Relaxed structures: SnSi2Ge3

Films of SnSi2Ge3 with (11-20) faces were cut to different thicknesses. Hydrogen caps every broken bond. Indices refer to the conventional cell of the ordered crystal (P3m1). On the cubic axes of the simpler crystal in which Si and Sn aren't told apart, (11-20) is of the type {110}. The in-plane lattice was held at the bulk's, and all atoms relaxed.

The (11-20) surface of SnSi2Ge3 (P3m1), 4.1 Å film, hydrogen-capped, relaxed in r2SCAN (VASP):
24
Lattice="9.975 0 0 0 7.0199 0 0 0 17.8049" pbc="T T F"
H 2.816 0.22 6.431
H 2.823 4.374 6.639
H 6.485 1.753 6.673
H 9.377 2.961 6.69
H 9.633 6.546 6.744
H 6.262 5.199 6.76
Sn 3.311 1.127 7.806
Ge 2.338 3.542 7.837
Si 9.935 3.577 7.928
Ge 5.933 1.107 7.956
Ge 9.134 5.834 8.015
Si 6.744 5.876 7.998
Ge 9.134 2.324 9.79
Si 6.744 2.366 9.806
Ge 5.933 4.617 9.849
Si 9.935 0.067 9.877
Ge 2.338 0.032 9.968
Sn 3.311 4.636 9.999
H 6.262 1.689 11.045
H 9.633 3.036 11.061
H 6.485 5.263 11.132
H 9.377 6.471 11.115
H 2.823 0.864 11.166
H 2.816 3.73 11.374

The (11-20) surface of SnSi2Ge3 (P3m1), 6.1 Å film, hydrogen-capped, relaxed in r2SCAN (VASP):
30
Lattice="9.975 0 0 0 7.0199 0 0 0 19.8325" pbc="T T F"
H 2.915 0.197 6.385
H 2.714 4.388 6.551
H 6.571 1.778 6.742
H 9.636 6.505 6.738
H 9.288 2.92 6.777
H 6.25 5.231 6.774
Sn 3.35 1.151 7.752
Ge 2.304 3.532 7.761
Ge 5.971 1.132 8.006
Si 9.903 3.55 7.981
Ge 9.135 5.83 8.03
Si 6.742 5.876 8.027
Si 9.953 0.039 9.916
Ge 2.368 0.063 9.916
Ge 9.156 2.336 9.916
Si 6.74 2.36 9.916
Sn 3.283 4.647 9.916
Ge 5.93 4.647 9.916
Ge 5.971 1.132 11.826
Ge 9.135 5.83 11.803
Si 6.742 5.876 11.806
Si 9.903 3.55 11.851
Sn 3.35 1.151 12.081
Ge 2.304 3.532 12.072
H 6.571 1.778 13.091
H 9.288 2.92 13.056
H 6.25 5.231 13.058
H 9.636 6.505 13.094
H 2.714 4.388 13.282
H 2.915 0.197 13.448

The (11-20) surface of SnSi2Ge3 (P3m1), 8.1 Å film, hydrogen-capped, relaxed in r2SCAN (VASP):
36
Lattice="9.975 0 0 0 7.0199 0 0 0 21.8601" pbc="T T F"
H 2.977 0.21 6.309
H 2.659 4.387 6.501
H 6.597 1.781 6.779
H 9.262 2.914 6.806
H 6.226 5.227 6.812
H 9.653 6.507 6.778
Sn 3.352 1.155 7.7
Ge 2.294 3.528 7.724
Ge 5.971 1.138 8.033
Si 9.895 3.541 8.003
Ge 9.127 5.823 8.055
Si 6.742 5.879 8.052
Ge 2.351 0.044 9.844
Si 9.938 0.022 9.95
Sn 3.307 4.654 9.86
Ge 9.157 2.337 9.955
Si 6.735 2.351 9.959
Ge 5.954 4.659 9.956
Ge 5.954 1.149 11.904
Si 9.938 3.532 11.91
Ge 9.157 5.847 11.906
Si 6.735 5.861 11.901
Sn 3.307 1.144 12
Ge 2.351 3.553 12.016
Ge 9.127 2.313 13.805
Si 6.742 2.369 13.808
Ge 5.971 4.648 13.827
Si 9.895 0.031 13.857
Ge 2.294 0.018 14.136
Sn 3.352 4.665 14.16
H 6.226 1.717 15.048
H 9.653 2.997 15.083
H 6.597 5.291 15.081
H 9.262 6.424 15.054
H 2.659 0.877 15.36
H 2.977 3.72 15.551
